Relaxed structures: GaAlBi2

The Al and Ga atoms of GaAlBi2 were arranged in different patterns on the sites that they share. All patterns used one cell of 16 atoms with 8 of these sites, and the atoms and the lattice relaxed.

GaAlBi2 (Fdd2), relaxed in PBEsol (VASP):
{"group": "Fdd2", "cell": {"a": 8.973, "b": 9.005, "c": 12.631}, "sites": [["Al", "8a", 0, 0, 0.4997], ["Bi", "16b", 0.0008, 0.251, 0.3751], ["Ga", "8a", 0, 0, 0]]}

GaAlBi2 (Cm), relaxed in PBEsol (VASP):
{"group": "Cm", "cell": {"a": 7.744, "b": 4.497, "c": 7.759, "beta": 109.24}, "sites": [["Al", "2a", 0.0001, 0.5, 0.4997], ["Bi", "2a", 0.1247, 0, 0.3745], ["Bi", "2a", 0.1249, 0.5, 0.8755], ["Ga", "2a", 0.0003, 0, 0.0003]]}
